Computed properties of Pd4LiAg2 (Immm)

Pd4LiAg2 was modelled from Pd4Ag3 (Immm) by replacing 33.3% of the Ag by Hg in an ordered pattern, then replacing Hg by Li.

The geometry is from r2SCAN (500 eV cutoff) under symmetry constraints. Values from the hybrid HSE06, PBEsol and the machine-learned potential SevenNet-0 follow a separate relaxation.

Computing times, on virtual CPUs of a shared AMD EPYC server
Method | k-points | One run
r2SCAN | 13×13×13 | 2.3 min on 2 CPUs
PBEsol | 13×13×13 | 2 min on 1 CPU
HSE06 | 11×11×11 | 57 s on 16 CPUs
SevenNet-0 | n/a | under 1 s on 1 CPU
PBEsol+DMFT (w2dynamics) | 12×12×12 | not given
One run is the wall time to compute the 7-atom cell from scratch, at fixed geometry with those k-points, plus any analysis of its bands, orbitals and charges, which differs between methods. DMFT's k-points and times are for primitive cells, which can have fewer atoms, and one run covers its bands and all the iterations of its loop.

HSE06 tends to make a metal's bands too wide and its moments too large, so a GGA is often nearer to measurement. The density of states is a broadened average over interpolated bands, and can be 20% or more from the value at the Fermi level itself.

The crystal is orthorhombic (Immm). Its primitive cell in fractional coordinates:
a, b, c = 2.778, 3.965, 10.021 Å; α, β, γ = 101.41°, 97.97°, 90°
Pd 0.7142 0.7142 0.4284
Pd 0.2858 0.2858 0.5716
Pd 0.5681 0.5681 0.1361
Pd 0.4319 0.4319 0.8639
Li 0 0 0
Ag 0.8595 0.8595 0.7189
Ag 0.1405 0.1405 0.2811

Method | Formation energy (eV/atom) | Volume per atom (Å³) | Density of states at E_F (states/eV per atom)
r2SCAN | −0.150 | 15.30 | 0.51
HSE06 | −0.213 | 15.47 | 0.30
PBEsol | −0.121 | 14.88 | 0.63
SevenNet-0 | −0.162 | 15.88 | n/a

It has no band gap in r2SCAN, and the states at the Fermi level are mainly Pd d. It has none in HSE06 either. Dynamical mean-field theory (PBEsol+DMFT in w2dynamics; U = 5.1 eV and J = 0.7 eV on Pd d) describes the paramagnet at 600 K. Such results depend on U and J. The paramagnet is a Fermi liquid. It has a mass enhancement of 1.1 and no large unscreened d moment.

At 0 K, SevenNet-0 finds almost no stiffness against one strain.